Relaxed structures: HfTa2NbN4

Biaxial strain was applied to HfTa2NbN4 in the (0001) plane. Positive strain is tensile. The atoms and the rest of the lattice relaxed, so that the only stress is the imposed one.

HfTa2NbN4 (P-6m2), +1.2% biaxial strain in the (0001) plane, relaxed in PBEsol (VASP):
{"group": "P-6m2", "cell": {"a": 3.018, "c": 10.982}, "sites": [["Hf", "1f", "2/3", "1/3", 0.5], ["N", "2h", "1/3", "2/3", 0.1254], ["N", "2h", "1/3", "2/3", 0.3706], ["Nb", "1e", "2/3", "1/3", 0], ["Ta", "2g", 0, 0, 0.2502]]}

HfTa2NbN4 (P-6m2), +2.4% biaxial strain in the (0001) plane, relaxed in PBEsol (VASP):
{"group": "P-6m2", "cell": {"a": 3.053, "c": 10.91}, "sites": [["Hf", "1f", "2/3", "1/3", 0.5], ["N", "2h", "1/3", "2/3", 0.1256], ["N", "2h", "1/3", "2/3", 0.3707], ["Nb", "1e", "2/3", "1/3", 0], ["Ta", "2g", 0, 0, 0.2503]]}

HfTa2NbN4 (P-6m2), +3.6% biaxial strain in the (0001) plane, relaxed in PBEsol (VASP):
{"group": "P-6m2", "cell": {"a": 3.089, "c": 10.831}, "sites": [["Hf", "1f", "2/3", "1/3", 0.5], ["N", "2h", "1/3", "2/3", 0.1258], ["N", "2h", "1/3", "2/3", 0.3709], ["Nb", "1e", "2/3", "1/3", 0], ["Ta", "2g", 0, 0, 0.2504]]}

HfTa2NbN4 (P-6m2), +3.6% biaxial strain in the (0001) plane, other dimensions held, relaxed in PBEsol (VASP):
{"group": "P-6m2", "cell": {"a": 3.089, "c": 11.049}, "sites": [["Hf", "1f", "2/3", "1/3", 0.5], ["N", "2h", "1/3", "2/3", 0.1258], ["N", "2h", "1/3", "2/3", 0.3704], ["Nb", "1e", "2/3", "1/3", 0], ["Ta", "2g", 0, 0, 0.2503]]}
